Computed properties of Cs2AuInCl6 (Pmn21)

This crystal was derived from Cs2AuInBr6 (Pmn21; itself made from CsPbBr3 by substitution) by replacing Br by Cl.

Structure relaxed by PBE in the program VASP. Also run on that structure: the hybrid HSE06@PBE (GPAW). Relaxed separately: the machine-learned potential MACE-MPA-0.

Computing times, on virtual CPUs of a shared server
Method | k-points | One run
PBE (VASP) | 5×2×1 | not given
HSE06@PBE (GPAW) | 3×1×1 | 66 s on 6 CPUs
MACE-MPA-0 | n/a | under 1 s on 1 CPU
One run is the wall time to compute the 20-atom cell from scratch, at fixed geometry with those k-points, plus any analysis of its bands, orbitals and charges, which differs between methods.

A machine-learned potential finds that this structure, once disturbed, distorts and gains at least 67 meV per atom.

The crystal is orthorhombic (Pmn21). Its primitive cell in extended XYZ format, in Å:
20
Lattice="4.1376 0 0 0 10.3953 0 0 0 15.5927" pbc="T T T"
Cl 2.069 2.888 6.508
Cl 0 5.361 4.836
Cl 2.069 0.663 15.054
Cl 2.069 6.154 7.67
Cl 0 9.732 7.257
Cl 0 7.508 14.304
Cl 2.069 5.034 12.633
Cl 0 0.453 3.304
Cl 2.069 6.608 1.647
Cl 0 3.788 9.443
Cl 0 4.241 15.466
Cl 2.069 9.942 11.1
In 2.069 5.961 14.917
In 0 4.434 7.12
Cs 2.069 8.447 4.725
Cs 2.069 3.193 2.806
Cs 0 1.948 12.522
Cs 0 7.202 10.602
Au 0 0.496 0.905
Au 2.069 9.9 8.701

At 0 K, MACE-MPA-0 finds it unstable, with imaginary vibration at the zone centre (down to 66i cm⁻¹).

Band gap (eV): PBE gives 0.94, HSE06@PBE gives 2.03
Formation energy (eV/atom): PBE gives −1.260, MACE-MPA-0 gives −1.358
Volume per atom (Å³): PBE gives 33.53, MACE-MPA-0 gives 33.47
Harmonic-mean electron mass (m_e): PBE gives 0.632

In PBE the gap is direct; the valence edge is mainly Au d and Cl p; the conduction edge is mainly In s and Cl p.